Relaxed structures from a DFT study of interstitial Al in MoSi2 (P6222)

They can include metastable forms and reference structures, such as a clean host or a free molecule. Learned potentials proposed many of the starting structures, and made any amorphous part.

A periodic cell (AlMo54Si108, charge +1), relaxed in r2SCAN:
163
Lattice="0 0 13.1544 13.7519 0 0 6.876 11.9095 0" pbc="T T T"
Mo 2.32 0.015 0.041
Si 4.61 1.306 0.014
Si 2.305 2.712 0.038
Si 6.884 2.667 0.002
Mo 4.59 3.968 0.009
Mo 9.171 3.967 0.001
Mo 13.757 3.997 0.014
Si 6.886 5.261 0.014
Si 11.459 5.282 0.01
Si 16.051 5.289 0.007
Si 9.177 6.628 0.013
Si 13.752 6.646 0.008
Mo 11.467 7.942 0.003
Mo 16.036 7.931 0.008
Si 9.184 9.229 0.003
Si 13.75 9.242 0.001
Si 18.333 9.202 0.029
Si 6.935 10.566 0.048
Si 11.464 10.614 0
Si 16.02 10.609 0.014
Mo 18.313 11.907 0.032
Si 13.694 1.33 0.051
Mo 6.902 7.906 0.057
Si 12.624 0.644 2.208
Si 3.478 0.658 2.203
Si 8.043 0.652 2.191
Mo 5.74 1.984 2.197
Mo 10.317 1.989 2.192
Mo 14.896 1.992 2.196
Si 3.433 3.328 2.206
Si 8.009 3.32 2.193
Si 12.586 3.328 2.193
Si 5.758 4.618 2.193
Si 10.335 4.623 2.191
Si 14.925 4.628 2.195
Mo 8.037 5.943 2.204
Mo 3.444 5.954 2.194
Mo 12.607 5.96 2.196
Si 5.704 7.28 2.198
Si 10.304 7.285 2.193
Si 14.879 7.291 2.193
Si 8.06 8.577 2.204
Si 12.631 8.59 2.192
Si 17.207 8.583 2.202
Mo 5.738 9.921 2.199
Mo 10.326 9.92 2.193
Mo 14.899 9.925 2.195
Si 8.008 11.263 2.207
Si 12.595 11.258 2.192
Si 17.163 11.252 2.198
Si 1.138 0.642 4.355
Si 5.717 0.651 4.383
Si 10.28 0.658 4.369
Mo 3.443 1.99 4.381
Mo 8.019 1.985 4.378
Mo 12.616 1.992 4.374
Si 5.752 3.321 4.382
Si 10.325 3.328 4.365
Si 14.926 3.329 4.378
Si 3.424 4.625 4.382
Si 7.999 4.616 4.382
Si 12.586 4.628 4.376
Mo 5.727 5.949 4.378
Mo 10.319 5.956 4.379
Mo 14.906 5.962 4.377
Si 8.048 7.281 4.38
Si 12.634 7.292 4.381
Si 17.21 7.287 4.381
Si 5.708 8.581 4.378
Si 10.308 8.583 4.37
Si 14.884 8.59 4.383
Mo 8.019 9.921 4.377
Mo 12.615 9.925 4.379
Mo 17.19 9.922 4.38
Si 10.353 11.251 4.372
Si 14.918 11.259 4.383
Si 19.497 11.267 4.358
Mo 11.435 0.021 6.533
Si 13.824 1.332 6.508
Si 11.451 2.714 6.53
Si 9.178 9.193 6.54
Si 6.82 10.591 6.51
Mo 9.198 11.898 6.536
Mo 6.879 0.001 6.578
Si 4.589 1.298 6.573
Si 9.145 1.305 6.559
Si 2.306 2.682 6.577
Si 6.873 2.667 6.571
Mo 4.588 3.968 6.573
Mo 9.167 3.972 6.568
Mo 13.749 3.999 6.557
Si 6.876 5.263 6.565
Si 11.462 5.289 6.565
Si 16.048 5.28 6.562
Si 4.583 6.629 6.564
Si 9.172 6.623 6.568
Si 13.76 6.649 6.565
Mo 6.88 7.911 6.56
Mo 11.47 7.937 6.572
Mo 16.048 7.943 6.573
Si 13.762 9.242 6.572
Si 18.326 9.226 6.572
Si 11.491 10.607 6.56
Si 16.047 10.613 6.575
Si 12.458 1.074 8.459
Si 8.181 10.857 8.473
Si 14.935 4.645 8.743
Si 5.699 7.256 8.741
Mo 5.734 9.884 8.736
Mo 10.357 9.896 8.749
Si 8.043 0.645 8.766
Si 3.445 0.653 8.761
Mo 5.726 1.981 8.769
Mo 10.28 2.02 8.754
Mo 14.913 2.059 8.774
Si 3.424 3.339 8.758
Si 7.982 3.324 8.764
Si 12.596 3.454 8.783
Si 5.751 4.607 8.758
Si 10.318 4.639 8.764
Mo 8.029 5.934 8.764
Mo 12.61 5.976 8.765
Mo 17.183 5.954 8.755
Si 10.308 7.28 8.764
Si 14.888 7.299 8.761
Si 8.01 8.469 8.8
Si 12.653 8.588 8.763
Si 17.225 8.571 8.775
Mo 14.906 9.927 8.767
Si 12.592 11.264 8.765
Si 17.19 11.261 8.761
Si 13.737 0.003 9.853
Mo 12.594 2.068 10.944
Si 14.912 3.437 10.948
Al 5.717 8.446 10.945
Si 5.712 0.643 10.962
Si 10.312 0.659 10.963
Mo 3.468 2.009 10.968
Mo 8.031 1.985 10.957
Si 5.773 3.319 10.965
Si 10.332 3.342 10.969
Si 3.436 4.63 10.964
Si 8.008 4.611 10.967
Si 12.573 4.648 10.986
Mo 5.734 5.889 10.957
Mo 10.315 5.958 10.966
Mo 14.897 5.973 10.96
Si 8.047 7.268 10.996
Si 12.624 7.298 10.966
Si 17.186 7.268 10.962
Si 10.299 8.573 10.97
Si 14.857 8.588 10.964
Mo 8.062 9.88 10.954
Mo 12.6 9.924 10.958
Mo 17.132 9.913 10.974
Si 10.319 11.251 10.965
Si 14.916 11.268 10.962
Si 1.303 1.027 11.248
Si 19.327 10.845 11.251
Si 11.454 2.679 13.149
Si 4.596 6.637 13.14
Mo 6.876 0.002 13.152
Si 9.169 1.3 13.152

A periodic cell (AlMo54Si108, charge +2, atomic moments summing to 0.8 μB), relaxed in r2SCAN:
163
Lattice="0 0 13.1544 13.7519 0 0 6.876 11.9095 0" pbc="T T T"
Mo 2.321 0.006 0.044
Mo 11.438 0.013 0.034
Si 4.612 1.307 0.012
Si 2.309 2.713 0.039
Si 6.885 2.67 0
Mo 4.591 3.968 0.002
Mo 13.757 3.992 0.01
Si 6.886 5.265 0.011
Si 11.46 5.283 0.009
Si 16.051 5.289 0.004
Si 9.177 6.63 0.012
Si 13.753 6.646 0.005
Mo 11.466 7.943 -0.001
Mo 16.036 7.934 0.002
Si 9.185 9.227 0.006
Si 13.751 9.242 -0.001
Si 18.331 9.203 0.028
Si 11.469 10.611 0
Si 16.02 10.611 0.012
Si 13.697 1.333 0.065
Mo 6.902 7.914 0.052
Si 6.936 10.567 0.061
Si 12.621 0.649 2.212
Si 3.483 0.658 2.203
Si 8.041 0.654 2.19
Mo 5.741 1.986 2.194
Mo 10.315 1.992 2.193
Mo 14.9 1.993 2.194
Si 3.436 3.33 2.204
Si 8.009 3.322 2.191
Si 12.585 3.332 2.194
Si 5.759 4.62 2.19
Si 10.334 4.625 2.191
Si 14.925 4.631 2.193
Mo 8.037 5.946 2.201
Mo 3.444 5.956 2.189
Mo 12.608 5.96 2.193
Si 5.705 7.28 2.195
Si 10.306 7.286 2.193
Si 14.879 7.293 2.191
Si 8.06 8.577 2.204
Si 12.631 8.591 2.191
Si 17.204 8.585 2.199
Mo 5.735 9.924 2.196
Mo 10.327 9.92 2.195
Mo 14.898 9.927 2.192
Si 8.012 11.263 2.211
Si 12.597 11.259 2.191
Si 17.158 11.256 2.198
Si 1.141 0.647 4.351
Si 5.719 0.654 4.381
Si 10.275 0.658 4.367
Mo 3.445 1.993 4.378
Mo 8.018 1.987 4.378
Mo 12.613 1.994 4.373
Si 5.752 3.323 4.38
Si 10.323 3.33 4.365
Si 14.926 3.332 4.374
Si 3.425 4.627 4.379
Si 7.999 4.618 4.381
Si 12.586 4.631 4.376
Mo 5.728 5.951 4.378
Mo 10.319 5.957 4.382
Mo 14.905 5.962 4.377
Si 8.048 7.282 4.38
Si 12.634 7.293 4.381
Si 17.209 7.288 4.378
Si 5.708 8.581 4.375
Si 10.311 8.584 4.37
Si 14.884 8.591 4.381
Mo 8.023 9.923 4.376
Mo 12.616 9.926 4.379
Mo 17.188 9.922 4.377
Si 10.357 11.255 4.37
Si 14.916 11.26 4.381
Si 19.493 11.267 4.352
Mo 2.321 0.002 6.532
Mo 11.435 0.012 6.527
Si 13.82 1.335 6.496
Si 11.449 2.714 6.527
Si 9.18 9.195 6.537
Si 6.82 10.59 6.495
Mo 6.879 0.002 6.578
Si 4.592 1.303 6.57
Si 9.144 1.305 6.558
Si 2.306 2.687 6.571
Si 6.873 2.669 6.57
Mo 4.587 3.97 6.572
Mo 9.167 3.971 6.572
Mo 13.75 3.993 6.559
Si 6.877 5.266 6.565
Si 11.462 5.289 6.567
Si 16.048 5.281 6.56
Si 4.583 6.631 6.561
Si 9.171 6.626 6.569
Si 13.759 6.648 6.565
Mo 6.881 7.918 6.56
Mo 11.469 7.94 6.574
Mo 16.049 7.943 6.573
Si 13.762 9.242 6.571
Si 18.325 9.224 6.567
Si 11.491 10.609 6.559
Si 16.043 10.61 6.571
Si 12.451 1.05 8.447
Si 8.186 10.875 8.456
Si 14.93 4.646 8.74
Si 5.701 7.256 8.737
Mo 5.748 9.908 8.727
Si 8.042 0.646 8.765
Si 3.45 0.652 8.76
Mo 5.724 1.984 8.769
Mo 10.288 2.016 8.756
Mo 14.895 2.037 8.765
Si 3.424 3.338 8.757
Si 7.981 3.326 8.763
Si 12.592 3.443 8.783
Si 5.751 4.609 8.757
Si 10.319 4.639 8.763
Mo 8.03 5.94 8.765
Mo 12.61 5.971 8.767
Mo 17.182 5.953 8.754
Si 10.307 7.282 8.764
Si 14.889 7.299 8.76
Si 8.015 8.479 8.8
Si 12.655 8.587 8.762
Si 17.224 8.574 8.774
Mo 10.35 9.903 8.751
Mo 14.907 9.927 8.767
Si 12.593 11.266 8.764
Si 17.185 11.264 8.756
Si 13.742 0.003 9.856
Si 14.916 3.431 10.945
Al 5.715 8.456 10.938
Si 5.714 0.645 10.96
Si 10.307 0.656 10.961
Mo 3.464 2.006 10.964
Mo 8.033 1.988 10.953
Mo 12.613 2.043 10.953
Si 5.775 3.322 10.962
Si 10.332 3.341 10.968
Si 3.435 4.631 10.962
Si 8.008 4.613 10.965
Si 12.578 4.648 10.986
Mo 5.734 5.896 10.953
Mo 10.316 5.958 10.963
Mo 14.897 5.969 10.957
Si 8.043 7.27 10.996
Si 12.624 7.299 10.964
Si 17.188 7.271 10.96
Si 10.299 8.576 10.968
Si 14.857 8.588 10.961
Mo 8.047 9.907 10.962
Mo 12.6 9.925 10.955
Mo 17.138 9.921 10.97
Si 10.324 11.256 10.965
Si 14.915 11.27 10.96
Si 1.311 1.016 11.262
Si 19.321 10.861 11.267
Mo 6.876 0.003 13.149
Si 4.596 6.64 13.136
Si 9.166 1.305 13.152
Si 11.454 2.685 13.153
Mo 9.173 3.97 13.152

A periodic cell (AlMo24Si48, charge +3), relaxed in r2SCAN:
73
Lattice="0 -7.9397 -6.5772 0 -7.9397 6.5772 -9.1679 0 -6.5772" pbc="T T T"
Si -8.058 -8.604 -10.908
Si -8.067 -7.305 -8.758
Mo -8.051 -9.931 -8.746
Si -5.727 -8.606 -8.745
Mo -5.745 -5.964 -8.739
Si -8.012 -4.65 -8.709
Si -6.874 -10.66 -6.594
Mo -6.88 -7.943 -6.587
Si -9.137 -6.63 -6.607
Si -6.88 -2.689 -6.55
Si -6.898 -13.201 -6.498
Mo -4.608 -11.932 -6.536
Si -4.613 -9.248 -6.543
Si -4.606 -6.646 -6.534
Si -6.896 -5.272 -6.544
Mo -4.605 -3.986 -6.544
Si -9.147 -1.334 -6.482
Mo -2.354 -7.922 -6.438
Si -7.876 -9.045 -4.716
Mo -5.719 -9.965 -4.371
Si -5.777 -7.302 -4.351
Mo -8.066 -5.929 -4.375
Si -5.769 -4.624 -4.361
Si -1.214 -4.645 -4.364
Si -8.019 -3.313 -4.377
Si -3.459 -3.345 -4.36
Mo -5.755 -2.003 -4.361
Si -5.717 -15.246 -4.334
Mo -8.055 -13.912 -4.339
Si -5.767 -12.575 -4.333
Si -8.051 -11.399 -4.318
Si -3.439 -11.27 -4.349
Mo -1.17 -9.933 -4.339
Si -3.514 -8.595 -4.327
Si -1.169 -7.302 -4.31
Mo -3.489 -5.953 -4.335
Si -9.072 -7.949 -3.292
Mo -1.15 -13.894 -2.156
Mo -8.028 -9.961 -2.166
Mo -3.477 -9.945 -2.158
Si -5.76 -8.607 -2.158
Si -1.171 -8.598 -2.187
Si -3.511 -7.305 -2.164
Mo -1.176 -5.972 -2.163
Mo -5.741 -5.949 -2.155
Si -3.448 -4.634 -2.164
Si -8.025 -4.53 -2.186
Si -1.201 -3.401 -2.183
Si -5.769 -3.328 -2.179
Mo -3.534 -2.036 -2.162
Si -3.478 -15.246 -2.142
Si -3.446 -12.567 -2.149
Si -5.773 -11.276 -2.149
Si -1.214 -11.26 -2.144
Si -7.894 -6.921 -1.798
Si -0.102 -9.274 -0.065
Si -2.343 -13.221 0.038
Mo -0.021 -11.931 0.031
Si -2.323 -10.64 0.037
Si -4.614 -9.253 0.034
Mo -2.335 -7.964 -0.003
Si -4.602 -6.651 0.036
Si -2.332 -5.249 0.004
Mo -0.029 -3.978 0.029
Si -2.309 -2.676 0.049
Si -0.096 -14.58 0.126
Mo -6.87 -7.958 0.097
Si -1.348 -6.992 1.952
Mo -1.15 -9.961 2.194
Si -3.461 -8.614 2.237
Mo -3.482 -5.949 2.222
Si -1.173 -4.547 2.242
Al -1.375 -8.863 4.694

A periodic cell (AlMo54Si108, charge +1), relaxed in r2SCAN:
163
Lattice="0 0 13.1544 13.7519 0 0 6.876 11.9095 0" pbc="T T T"
Si 4.462 1.238 0.016
Si 9.164 1.32 -0.001
Mo 9.262 3.977 0.016
Si 9.232 6.677 0.013
Mo 11.47 7.94 -0.001
Si 6.997 3.768 1.137
Si 3.439 0.622 2.216
Si 12.65 0.627 2.197
Si 8.034 0.664 2.189
Mo 5.666 1.932 2.198
Mo 10.387 1.944 2.218
Mo 1.143 1.974 2.189
Si 3.347 3.275 2.183
Si 12.618 3.309 2.193
Si 14.909 4.62 2.187
Si 10.463 4.711 2.161
Mo 8.062 5.99 2.222
Mo 12.63 5.965 2.191
Mo 17.166 5.964 2.188
Si 5.733 7.289 2.181
Si 10.304 7.311 2.213
Si 14.871 7.311 2.189
Si 8.058 8.6 2.204
Si 12.631 8.591 2.193
Si 17.217 8.592 2.188
Mo 5.732 9.924 2.198
Mo 10.317 9.92 2.194
Mo 14.897 9.928 2.186
Si 12.575 11.243 2.199
Si 8.001 11.251 2.196
Si 17.173 11.251 2.193
Si 5.428 4.652 2.396
Si 8.542 3.408 2.564
Si 1.131 0.641 4.392
Si 5.706 0.635 4.386
Si 10.315 0.618 4.401
Mo 3.425 1.973 4.392
Mo 8.048 1.957 4.429
Mo 12.629 1.983 4.394
Si 5.755 3.279 4.412
Si 10.401 3.332 4.437
Si 14.913 3.314 4.388
Si 3.395 4.609 4.409
Si 12.61 4.627 4.393
Mo 5.714 5.963 4.418
Mo 10.352 5.969 4.402
Mo 14.9 5.957 4.38
Si 8.057 7.313 4.392
Si 12.633 7.298 4.394
Si 17.197 7.307 4.39
Si 5.709 8.588 4.383
Si 10.308 8.595 4.396
Si 14.88 8.593 4.384
Mo 8.027 9.925 4.388
Mo 12.61 9.922 4.383
Mo 17.192 9.918 4.382
Si 10.332 11.252 4.394
Si 14.926 11.257 4.38
Si 19.51 11.256 4.389
Si 7.994 4.691 4.478
Si 4.581 1.294 6.576
Si 9.183 1.291 6.587
Si 13.759 1.296 6.577
Si 2.288 2.668 6.575
Si 6.88 2.672 6.592
Si 11.48 2.659 6.596
Mo 4.585 3.967 6.574
Mo 9.174 3.976 6.584
Mo 13.757 3.973 6.578
Si 6.864 5.281 6.606
Si 11.472 5.27 6.583
Si 16.035 5.272 6.58
Si 9.177 6.644 6.584
Si 13.754 6.64 6.576
Si 4.567 6.65 6.58
Mo 6.88 7.947 6.574
Mo 11.465 7.946 6.583
Mo 16.04 7.946 6.573
Si 9.171 9.244 6.58
Si 13.751 9.239 6.573
Si 18.337 9.246 6.57
Si 6.881 10.61 6.574
Si 11.459 10.602 6.574
Si 16.045 10.604 6.572
Mo 9.17 11.905 6.579
Mo 13.749 11.905 6.579
Mo 18.341 11.906 6.578
Si 5.748 4.629 8.731
Mo 17.171 5.96 8.75
Si 5.7 7.319 8.742
Si 12.585 11.243 8.747
Si 3.451 0.642 8.759
Si 8.04 0.632 8.755
Si 12.627 0.648 8.766
Mo 5.718 1.989 8.757
Mo 10.32 1.985 8.763
Mo 14.891 1.986 8.757
Si 3.409 3.321 8.756
Si 7.998 3.32 8.756
Si 12.592 3.32 8.768
Si 10.342 4.617 8.769
Si 14.914 4.62 8.762
Mo 8.03 5.953 8.759
Mo 12.61 5.952 8.763
Si 10.298 7.294 8.768
Si 14.877 7.29 8.762
Si 8.041 8.591 8.763
Si 12.626 8.582 8.764
Si 17.203 8.595 8.758
Mo 10.312 9.923 8.762
Mo 14.897 9.919 8.761
Mo 19.48 9.932 8.756
Si 8.002 11.261 8.762
Si 17.173 11.26 8.765
Si 1.118 0.645 10.947
Si 5.673 0.607 10.909
Mo 8.035 1.941 10.912
Mo 3.412 1.966 10.939
Si 14.909 3.318 10.946
Si 5.689 3.384 10.878
Si 3.402 4.627 10.944
Si 8.043 4.59 10.928
Si 12.595 4.614 10.95
Mo 5.704 5.995 10.865
Si 8.044 7.292 10.948
Si 17.203 7.297 10.944
Si 5.7 8.612 10.939
Mo 8.023 9.931 10.947
Mo 12.599 9.912 10.95
Si 10.315 11.248 10.948
Si 14.931 11.234 10.941
Si 10.293 0.642 10.96
Mo 12.609 1.982 10.955
Si 10.342 3.318 10.966
Mo 10.331 5.963 10.951
Mo 14.897 5.956 10.954
Si 12.627 7.288 10.95
Si 10.294 8.588 10.953
Si 14.879 8.581 10.953
Mo 17.189 9.923 10.956
Si 19.5 11.263 10.956
Si 6.557 2.3 12.795
Al 6.967 5.563 12.933
Si 13.748 1.298 13.145
Si 2.272 2.669 13.127
Si 11.482 2.668 13.145
Mo 4.525 3.954 13.147
Mo 13.759 3.969 13.147
Si 11.49 5.272 13.12
Si 16.03 5.264 13.133
Si 4.583 6.635 13.125
Si 13.761 6.636 13.143
Mo 6.879 8.021 13.149
Si 13.757 9.216 13.144
Si 9.17 9.258 13.148
Si 18.331 9.251 13.147
Si 6.866 10.619 13.148
Si 11.457 10.58 13.145
Si 16.051 10.609 13.148
Mo 13.747 11.851 13.133
Mo 11.461 0.003 13.152
Mo 16.047 7.935 13.151
Mo 9.153 11.897 13.153

A periodic cell (AlMo24Si48, charge +3), relaxed in HSE06:
73
Lattice="0 -7.9397 -6.5772 0 -7.9397 6.5772 -9.1679 0 -6.5772" pbc="T T T"
Si -8.05 -8.663 -10.917
Mo -8.049 -9.997 -8.763
Si -5.716 -8.658 -8.764
Si -8.057 -7.37 -8.783
Mo -5.744 -6.015 -8.758
Si -8.021 -4.708 -8.725
Si -6.887 -10.715 -6.598
Si -4.614 -9.31 -6.563
Mo -6.877 -8.002 -6.602
Si -9.117 -6.685 -6.644
Si -4.601 -6.704 -6.566
Si -6.888 -5.333 -6.557
Mo -4.602 -4.04 -6.561
Si -6.87 -2.749 -6.557
Si -6.901 -13.259 -6.519
Mo -2.332 -7.991 -6.513
Mo -9.164 -4.046 -6.519
Si -9.137 -1.41 -6.486
Si -7.875 -9.015 -4.686
Si -5.714 -15.302 -4.354
Mo -8.043 -13.972 -4.363
Si -5.774 -12.63 -4.357
Si -3.45 -11.33 -4.365
Mo -5.742 -10.011 -4.392
Mo -1.17 -9.994 -4.364
Si -3.5 -8.661 -4.358
Si -5.759 -7.358 -4.374
Mo -8.066 -6.017 -4.379
Mo -3.487 -6.021 -4.37
Si -5.755 -4.686 -4.378
Si -1.206 -4.721 -4.393
Si -8.002 -3.384 -4.381
Si -3.439 -3.401 -4.365
Mo -5.741 -2.067 -4.363
Si -8.07 -11.427 -4.333
Si -1.164 -7.372 -4.348
Si -3.467 -15.297 -2.18
Mo -1.148 -13.951 -2.176
Si -3.45 -12.625 -2.169
Si -5.773 -11.336 -2.167
Si -1.208 -11.317 -2.158
Mo -8.04 -9.988 -2.169
Mo -3.479 -10.007 -2.185
Si -5.753 -8.67 -2.174
Si -1.165 -8.661 -2.205
Si -3.506 -7.369 -2.189
Mo -1.171 -6.077 -2.194
Mo -5.753 -6.022 -2.169
Si -3.457 -4.7 -2.194
Si -8.027 -4.608 -2.194
Al -1.183 -3.509 -2.208
Si -5.777 -3.392 -2.186
Mo -3.498 -2.052 -2.165
Si -7.873 -7.038 -1.856
Si -1.347 -1.096 -1.848
Si -0.088 -9.33 -0.071
Si -2.322 -5.304 -0.05
Si -2.337 -13.278 0.013
Mo -0.025 -11.99 0.011
Si -2.326 -10.694 0.015
Si -4.612 -9.32 0.016
Mo -2.341 -8.019 -0.025
Si -4.601 -6.71 0.015
Mo -4.612 -4.05 0.019
Si -2.311 -2.769 0.045
Si -0.072 -14.626 0.095
Mo -6.878 -8.019 0.076
Si -1.337 -6.993 1.877
Mo -1.136 -9.995 2.152
Si -3.455 -8.665 2.2
Mo -3.471 -6.011 2.195
Si -1.178 -4.591 2.237
Si -0.043 -8.015 3.306

A periodic cell (AlMo24Si48, charge +2, net moment 1 μB), relaxed in HSE06:
73
Lattice="0 -7.9397 -6.5772 0 -7.9397 6.5772 -9.1679 0 -6.5772" pbc="T T T"
Si -8.054 -8.663 -10.923
Mo -8.049 -9.993 -8.759
Si -5.718 -8.66 -8.761
Si -8.062 -7.375 -8.781
Mo -5.746 -6.02 -8.757
Si -8.019 -4.708 -8.722
Si -6.888 -10.72 -6.596
Si -4.614 -9.314 -6.563
Mo -6.879 -8.013 -6.598
Si -9.114 -6.69 -6.633
Si -4.6 -6.71 -6.566
Si -6.887 -5.335 -6.555
Mo -4.602 -4.04 -6.561
Si -6.871 -2.747 -6.559
Si -6.902 -13.262 -6.523
Mo -2.332 -8.002 -6.515
Mo -9.164 -4.046 -6.518
Si -9.14 -1.409 -6.504
Si -7.88 -9.033 -4.672
Si -5.714 -15.304 -4.356
Mo -8.045 -13.978 -4.363
Si -5.775 -12.631 -4.357
Si -3.449 -11.33 -4.364
Mo -5.736 -10.016 -4.394
Mo -1.167 -9.99 -4.365
Si -3.5 -8.659 -4.359
Si -5.763 -7.356 -4.373
Si -1.16 -7.374 -4.353
Mo -8.048 -5.986 -4.378
Mo -3.489 -6.027 -4.373
Si -5.757 -4.684 -4.378
Si -1.209 -4.721 -4.39
Si -7.997 -3.383 -4.378
Si -3.435 -3.403 -4.365
Mo -5.74 -2.06 -4.366
Si -8.071 -11.437 -4.334
Si -3.465 -15.294 -2.177
Mo -1.165 -13.922 -2.18
Si -3.448 -12.623 -2.167
Si -5.774 -11.338 -2.166
Si -1.209 -11.317 -2.155
Mo -8.027 -10.01 -2.171
Mo -3.477 -10.002 -2.183
Si -5.754 -8.672 -2.172
Si -1.161 -8.659 -2.202
Si -3.504 -7.367 -2.187
Mo -1.171 -6.082 -2.191
Mo -5.748 -6.02 -2.166
Si -3.458 -4.702 -2.194
Si -8.03 -4.603 -2.189
Al -1.182 -3.515 -2.201
Si -5.777 -3.39 -2.186
Mo -3.505 -2.054 -2.16
Si -7.88 -7.032 -1.876
Si -1.341 -1.104 -1.871
Si -0.088 -9.327 -0.059
Si -2.337 -13.281 0.01
Mo -0.024 -11.992 0.013
Si -2.325 -10.694 0.016
Si -4.611 -9.315 0.017
Mo -2.339 -8.009 -0.021
Si -4.601 -6.707 0.016
Si -2.32 -5.3 -0.049
Mo -4.613 -4.051 0.021
Si -2.31 -2.767 0.043
Si -0.071 -14.631 0.077
Mo -6.879 -8.011 0.072
Si -1.331 -6.967 1.886
Mo -1.151 -10.023 2.153
Si -3.451 -8.666 2.205
Mo -3.478 -6.005 2.194
Si -1.177 -4.579 2.238
Si -0.046 -8.014 3.297

A periodic cell (AlMo24Si48, charge +1), relaxed in HSE06:
73
Lattice="0 -7.9397 -6.5772 0 -7.9397 6.5772 -9.1679 0 -6.5772" pbc="T T T"
Si -8.057 -8.66 -10.93
Mo -8.053 -9.988 -8.755
Si -5.72 -8.661 -8.759
Si -8.066 -7.38 -8.778
Mo -5.747 -6.025 -8.755
Si -8.016 -4.707 -8.717
Si -6.891 -10.723 -6.592
Si -4.615 -9.317 -6.562
Mo -6.879 -8.02 -6.597
Si -9.109 -6.694 -6.62
Si -4.6 -6.715 -6.565
Si -6.886 -5.335 -6.551
Mo -4.6 -4.042 -6.563
Si -6.87 -2.744 -6.561
Si -6.902 -13.266 -6.528
Mo -2.333 -8.012 -6.519
Mo -9.162 -4.044 -6.517
Si -9.14 -1.407 -6.523
Si -7.885 -9.053 -4.659
Si -5.716 -15.303 -4.358
Mo -8.052 -13.981 -4.362
Si -5.778 -12.631 -4.358
Si -3.447 -11.33 -4.364
Mo -5.728 -10.024 -4.393
Mo -1.162 -9.986 -4.363
Si -3.5 -8.659 -4.361
Si -5.766 -7.355 -4.373
Si -1.156 -7.377 -4.36
Mo -8.029 -5.955 -4.373
Mo -3.491 -6.033 -4.376
Si -5.759 -4.68 -4.378
Si -1.214 -4.722 -4.387
Si -7.992 -3.381 -4.376
Si -3.434 -3.404 -4.365
Mo -5.738 -2.048 -4.368
Si -8.075 -11.446 -4.331
Si -3.463 -15.293 -2.175
Mo -1.187 -13.896 -2.181
Si -3.446 -12.621 -2.166
Si -5.774 -11.34 -2.165
Si -1.212 -11.318 -2.15
Mo -8.007 -10.034 -2.174
Mo -3.477 -10 -2.182
Si -5.754 -8.673 -2.17
Si -1.157 -8.656 -2.198
Si -3.501 -7.367 -2.185
Mo -1.167 -6.088 -2.189
Mo -5.739 -6.016 -2.164
Si -3.46 -4.704 -2.195
Si -8.033 -4.597 -2.185
Al -1.182 -3.524 -2.194
Si -5.779 -3.388 -2.187
Mo -3.516 -2.059 -2.155
Si -7.888 -7.023 -1.9
Si -2.336 -13.285 0.008
Mo -0.025 -11.995 0.016
Si -2.325 -10.694 0.016
Si -4.609 -9.31 0.018
Si -0.09 -9.324 -0.044
Mo -2.336 -8.004 -0.017
Si -4.599 -6.705 0.016
Si -2.318 -5.295 -0.046
Mo -4.612 -4.051 0.021
Si -2.309 -2.764 0.041
Si -0.07 -14.637 0.058
Mo -6.877 -8.005 0.066
Si -1.325 -6.937 1.892
Mo -1.17 -10.052 2.158
Si -3.446 -8.666 2.208
Mo -3.491 -5.995 2.195
Si -1.173 -4.567 2.241
Si -0.054 -8.011 3.282
Si -1.332 -9.06 4.684

A periodic cell (AlMo24Si48, charge +3), relaxed in DD-RSH-CAM:
73
Lattice="0 -7.9397 -6.5772 0 -7.9397 6.5772 -9.1679 0 -6.5772" pbc="T T T"
Si -8.049 -8.664 -10.917
Mo -8.049 -9.996 -8.764
Si -5.718 -8.659 -8.764
Si -8.056 -7.37 -8.782
Mo -5.745 -6.016 -8.758
Si -8.022 -4.709 -8.724
Si -6.886 -10.713 -6.598
Si -4.614 -9.312 -6.564
Mo -6.876 -8.002 -6.602
Si -9.116 -6.685 -6.644
Si -4.6 -6.703 -6.566
Si -6.888 -5.335 -6.557
Mo -4.601 -4.041 -6.56
Si -6.87 -2.749 -6.558
Si -6.901 -13.261 -6.521
Mo -2.332 -7.991 -6.509
Mo -9.166 -4.047 -6.519
Si -9.137 -1.411 -6.487
Si -7.873 -9.016 -4.685
Si -5.715 -15.301 -4.354
Mo -8.043 -13.973 -4.362
Si -5.773 -12.631 -4.357
Si -3.45 -11.329 -4.365
Mo -5.737 -10.014 -4.391
Mo -1.17 -9.993 -4.364
Si -3.498 -8.661 -4.358
Si -5.76 -7.358 -4.374
Mo -8.064 -6.017 -4.378
Mo -3.487 -6.021 -4.371
Si -5.754 -4.686 -4.378
Si -1.204 -4.721 -4.393
Si -8.003 -3.383 -4.381
Si -3.439 -3.4 -4.365
Mo -5.742 -2.066 -4.365
Si -8.071 -11.427 -4.331
Si -1.165 -7.371 -4.347
Si -3.466 -15.297 -2.18
Mo -1.15 -13.952 -2.177
Si -3.45 -12.626 -2.169
Si -5.772 -11.335 -2.167
Si -1.207 -11.316 -2.157
Mo -8.038 -9.987 -2.171
Mo -3.478 -10.007 -2.185
Si -5.754 -8.67 -2.174
Si -1.166 -8.663 -2.205
Si -3.505 -7.369 -2.189
Mo -1.171 -6.078 -2.194
Mo -5.748 -6.019 -2.172
Si -3.457 -4.701 -2.193
Si -8.028 -4.608 -2.195
Al -1.183 -3.508 -2.208
Si -5.777 -3.391 -2.186
Mo -3.504 -2.054 -2.169
Si -7.872 -7.037 -1.856
Si -1.349 -1.097 -1.848
Si -0.088 -9.331 -0.071
Si -2.337 -13.279 0.012
Mo -0.024 -11.989 0.013
Si -2.325 -10.693 0.016
Si -4.612 -9.321 0.016
Mo -2.341 -8.02 -0.026
Si -4.601 -6.709 0.014
Si -2.323 -5.305 -0.049
Mo -4.612 -4.05 0.02
Si -2.31 -2.767 0.044
Si -0.072 -14.625 0.094
Mo -6.878 -8.02 0.079
Si -1.339 -6.991 1.877
Mo -1.139 -9.995 2.153
Si -3.454 -8.664 2.2
Mo -3.477 -6.009 2.195
Si -1.177 -4.591 2.238
Si -0.043 -8.015 3.306
